Relaxed structures: Fe2PtPd

In Fe2PtPd, every Pd atom was replaced by Co or Ni. Each began in the structure of Fe2PtPd, and the atoms and the lattice relaxed within its symmetry.

Fe2PtPd (I4/mmm), spin-polarized, relaxed in PBEsol (VASP):
{"group": "I4/mmm", "cell": {"a": 3.789, "c": 7.398}, "sites": [["Fe", "4d", 0, 0.5, 0.25], ["Pd", "2b", 0, 0, 0.5], ["Pt", "2a", 0, 0, 0]]}

Fe2PtCo (I4/mmm), held on the lattice of Fe2PtPd, spin-polarized, relaxed in PBEsol (VASP):
{"group": "I4/mmm", "cell": {"a": 3.789, "c": 7.398}, "sites": [["Co", "2b", 0, 0, 0.5], ["Fe", "4d", 0, 0.5, 0.25], ["Pt", "2a", 0, 0, 0]]}
